Relaxed structures: Al5BN6

Biaxial strain was applied to Al5BN6 in the (0001) plane. Positive strain is tensile. The atoms and the rest of the lattice relaxed, so that the only stress is the imposed one.

Al5BN6 (R3), -0.5% biaxial strain in the (0001) plane, relaxed in PBEsol (VASP):
{"group": "R3", "cell": {"a": 5.218, "c": 14.565}, "sites": [["Al", "3a", 0, 0, 0.5048], ["Al", "3a", 0, 0, 0.8282], ["Al", "9b", 0.0021, 0.6572, 0.666], ["B", "3a", 0, 0, 0.1677], ["N", "3a", 0, 0, 0.2812], ["N", "3a", 0, 0, 0.634], ["N", "3a", 0, 0, 0.9547], ["N", "9b", 0.0091, 0.709, 0.1304]]}

Al5BN6 (R3), +0.5% biaxial strain in the (0001) plane, relaxed in PBEsol (VASP):
{"group": "R3", "cell": {"a": 5.27, "c": 14.474}, "sites": [["Al", "3a", 0, 0, 0.1728], ["Al", "3a", 0, 0, 0.4957], ["Al", "9b", 0.0121, 0.6759, 0.6679], ["B", "3a", 0, 0, 0.8318], ["N", "3a", 0, 0, 0.0452], ["N", "3a", 0, 0, 0.3652], ["N", "3a", 0, 0, 0.7181], ["N", "9b", 0.0429, 0.6761, 0.5358]]}

Al5BN6 (R3), +1% biaxial strain in the (0001) plane, relaxed in PBEsol (VASP):
{"group": "R3", "cell": {"a": 5.297, "c": 14.426}, "sites": [["Al", "3a", 0, 0, 0.5041], ["Al", "3a", 0, 0, 0.8267], ["Al", "9b", 0.0032, 0.6575, 0.6652], ["B", "3a", 0, 0, 0.1684], ["N", "3a", 0, 0, 0.2822], ["N", "3a", 0, 0, 0.6352], ["N", "3a", 0, 0, 0.9548], ["N", "9b", 0.0097, 0.7098, 0.131]]}

Al5BN6 (R3), +1% biaxial strain in the (0001) plane, other dimensions held, relaxed in PBEsol (VASP):
{"group": "R3", "cell": {"a": 5.297, "c": 14.521}, "sites": [["Al", "3a", 0, 0, 0.5042], ["Al", "3a", 0, 0, 0.8274], ["Al", "9b", 0.003, 0.6577, 0.6654], ["B", "3a", 0, 0, 0.1682], ["N", "3a", 0, 0, 0.282], ["N", "3a", 0, 0, 0.6346], ["N", "3a", 0, 0, 0.955], ["N", "9b", 0.0093, 0.7094, 0.1308]]}
